Mo2O3S3 (Cmm2)

The starting structure is that of WO3 (P4/nmm), with W replaced by Mo and half of the O replaced by S in one ordered arrangement.

How was it computed?
We optimised the atoms and lattice with plane-wave PBE+D3(BJ), keeping the symmetry. For comparison we relaxed it with the machine-learned potential PET-OMat-S+D3(BJ) and r2SCAN+rVV10.

Computing times, on virtual CPUs of a shared Intel Xeon (Granite Rapids) server
Method | k-points | One run
PBE+D3(BJ) | 7×7×6 | 2.8 min on 1 CPU
r2SCAN+rVV10 | 7×7×6 | 2.4 min on 1 CPU
HSE06 | 4×4×4 | 3 min on 4 CPUs
PET-OMat-S+D3(BJ) | n/a | under 1 s on 1 CPU
One run is the wall time to compute the 8-atom cell from scratch, at fixed geometry with those k-points, plus any analysis of its bands, orbitals and charges, which differs between methods.

A machine-learned potential finds that this structure, once disturbed, distorts and gains at least 25 meV per atom. The formation energy's elemental references include the S8 molecule.

Where are the atoms?
The crystal is orthorhombic (Cmm2). Its primitive cell in POSCAR format:
Mo2O3S3
1.0
3.5319 -4.531 0
3.5319 4.531 0
0 0 5.506
O S Mo
3 3 2
Direct
0.5 0.5 0.4137
0.7379 0.7379 0.9605
0.2621 0.2621 0.9605
0 0 0.513
0.2367 0.7633 0.0758
0.7633 0.2367 0.0758
0 0 0.894
0.5 0.5 0.1068

What does the calculation predict?
Formation energy (eV/atom): PBE+D3(BJ) gives −0.989, r2SCAN+rVV10 gives −1.074
Volume per atom (Å³): PBE+D3(BJ) gives 22.03, PET-OMat-S+D3(BJ) gives 22.94, r2SCAN+rVV10 gives 21.90

It has no band gap in PBE+D3(BJ).

What is known of its stability?
At 0 K, PET-OMat-S+D3(BJ) finds it unstable, with imaginary vibration at the zone centre (down to 113i cm⁻¹).